Relaxed structures: La2ScTiO6

Hydrostatic pressure was applied to La2ScTiO6. The atoms and the lattice relaxed at each pressure.

La2ScTiO6 (P4/mmm), at 2 GPa, spin-polarized, relaxed in PBE (VASP):
{"group": "P4/mmm", "cell": {"a": 4.005, "c": 7.995}, "sites": [["La", "2h", 0.5, 0.5, 0.2511], ["O", "2e", 0, 0.5, 0.5], ["O", "2f", 0, 0.5, 0], ["O", "2g", 0, 0, 0.2571], ["Sc", "1a", 0, 0, 0], ["Ti", "1b", 0, 0, 0.5]]}

La2ScTiO6 (P4/mmm), at 4 GPa, spin-polarized, relaxed in PBE (VASP):
{"group": "P4/mmm", "cell": {"a": 3.99, "c": 7.967}, "sites": [["La", "2h", 0.5, 0.5, 0.2509], ["O", "2e", 0, 0.5, 0.5], ["O", "2f", 0, 0.5, 0], ["O", "2g", 0, 0, 0.257], ["Sc", "1a", 0, 0, 0], ["Ti", "1b", 0, 0, 0.5]]}

La2ScTiO6 (P4/mmm), at 8 GPa, spin-polarized, relaxed in PBE (VASP):
{"group": "P4/mmm", "cell": {"a": 3.961, "c": 7.916}, "sites": [["La", "2h", 0.5, 0.5, 0.2504], ["O", "2e", 0, 0.5, 0.5], ["O", "2f", 0, 0.5, 0], ["O", "2g", 0, 0, 0.2567], ["Sc", "1a", 0, 0, 0], ["Ti", "1b", 0, 0, 0.5]]}
